Sc3Hf3MnSe2 (P-62m)

This crystal was built from Sc3Hf3MnTe2 (P-62m) by replacing Te by Se.

How was it computed?
Structure relaxed by PBEsol in the program VASP. Also run on that structure: the hybrid HSE06 (our DFT code). Relaxed separately: the machine-learned potential MACE-MPA-0 and r2SCAN+rVV10 (our DFT code).

Computing times, on virtual CPUs of a shared AMD EPYC server
Method | k-points | One run
PBEsol (VASP) | 5×5×9 | not given
SCAN+rVV10 (VASP) | 5×5×9 | not given
r2SCAN+rVV10 (our DFT code) | 5×5×9 | 66 s on 1 CPU
HSE06 (our DFT code) | 5×5×9 | 2.1 min on 8 CPUs
HSEsol (our DFT code) | 5×5×9 | 3.2 min on 8 CPUs
MACE-MPA-0 | n/a | under 1 s on 1 CPU
PBEsol+DMFT (w2dynamics) | 10×6×6 | not given
One run is the wall time to compute the 9-atom cell from scratch, at fixed geometry with those k-points, plus any analysis of its bands, orbitals and charges, which differs between methods. DMFT's k-points and times are for primitive cells, which can have fewer atoms, and one run covers its bands and all the iterations of its loop.

The properties listed below are for a state with no moment on Mn. The formation energy's elemental references include antiferromagnetic fcc Mn. HSE06 tends to make a metal's bands too wide and its moments too large, so a GGA is often nearer to measurement. The density of states is a broadened average over interpolated bands, and can be 20% or more from the value at the Fermi level itself.

Where are the atoms?
The crystal is hexagonal, P-62m (No. 189), with a = 7.438 Å, c = 3.503 Å. Its sites are Sc 3f (0, 0.5937, 0); Mn 1a (0, 0, 0); Se 2d (1/3, 2/3, 1/2); Hf 3g (0, 0.2439, 1/2).

What does the calculation predict?
Property | PBEsol | HSE06 | MACE-MPA-0 | r2SCAN+rVV10
Formation energy (eV/atom) | −0.743 | n/a | −0.707 | −0.728
Volume per atom (Å³) | 18.65 | n/a | 19.52 | 19.09
Bulk modulus (GPa) | n/a | n/a | 90 | n/a
Density of states within 0.4 eV of E_F (states/eV per atom) | 0.96 | 0.74 | n/a | 0.93

It has no band gap in PBEsol, and the states at the Fermi level are mainly Hf d, Sc d and Mn d. It has none in HSE06 or HSEsol either. Dynamical mean-field theory (PBEsol+DMFT in w2dynamics; U = 6 eV and J = 0.76 eV on Mn d; a static U of 3 eV on Se p) describes the paramagnet at 600 K. Such results depend on U and J, and some true Mott insulators stay metals. The paramagnet is a Fermi liquid. It has a mass enhancement of 1.1 and no large unscreened d moment.

What is known of its stability?
At 0 K, rVV10 in our DFT code finds a vibration that is very soft or unstable.